Cubic La6GdSe8 from first principles

La6GdSe8 was derived from La6YSe8 (Fm-3m) by replacing Y by Gd.

Our DFT code relaxed the cell in PBEsol, with our DFT code's soft PAW datasets, plane waves to 420 eV, Gaussian smearing of 0.1 eV. That geometry also served for PBEsol+U+SOC (VASP; U = 6 eV on Gd f). A copy was also relaxed with the hybrid HSE06 (our DFT code).

Computing times, on virtual CPUs of a shared AMD EPYC server
Method | k-points | One run
PBEsol (our DFT code) | 4×4×4 | 67 s on 1 CPU
PBEsol+U+SOC (VASP) | 4×4×4 | not given
r2SCAN (our DFT code) | 4×4×4 | 44 s on 2 CPUs
HSE06 (our DFT code) | 4×4×4 | 3 min on 16 CPUs
One run is the wall time to compute the 15-atom cell from scratch, at fixed geometry with those k-points, plus any analysis of its bands, orbitals and charges, which differs between methods.

PBEsol: Without U the 4f levels lie too near the Fermi level. HSE06: An open 4f shell can settle in one of several states, which need not be the lowest. PBEsol+U+SOC: An open 4f shell can settle in one of several states; the spins' axis needn't be the easy one; the orbital moments and any gap depend on which of an open shell's states the run finds, which needn't be the lowest. HSE06 tends to make a metal's bands too wide and its moments too large, so a GGA is often nearer to measurement. The spins were started parallel, and another order may lie lower.

The crystal is cubic (Fm-3m). Its primitive cell in POSCAR format:
La6GdSe8
1.0
0 5.9924 5.9924
5.9924 0 5.9924
5.9924 5.9924 0
Se Gd La
8 1 6
Direct
0.25 0.25 0.25
0.75 0.75 0.75
0.7561 0.2439 0.2439
0.2439 0.7561 0.7561
0.2439 0.7561 0.2439
0.7561 0.2439 0.7561
0.2439 0.2439 0.7561
0.7561 0.7561 0.2439
0 0 0
0.5 0 0
0.5 0 0.5
0 0.5 0.5
0 0.5 0
0.5 0.5 0
0 0 0.5

Formation energy (eV/atom): PBEsol gives −2.005, HSE06 gives −2.203
Spin moment per atom (μB): PBEsol gives 0.45, HSE06 gives 0.49, PBEsol+U+SOC gives 0.49
Volume per atom (Å³): PBEsol gives 28.69, HSE06 gives 29.56
Bulk modulus (GPa): PBEsol gives 65, HSE06 gives 63

It has no band gap in PBEsol, and the states at the Fermi level are mainly La d and Gd f. It has none in HSE06 either.

At 0 K, PBEsol finds no imaginary vibration at the zone centre.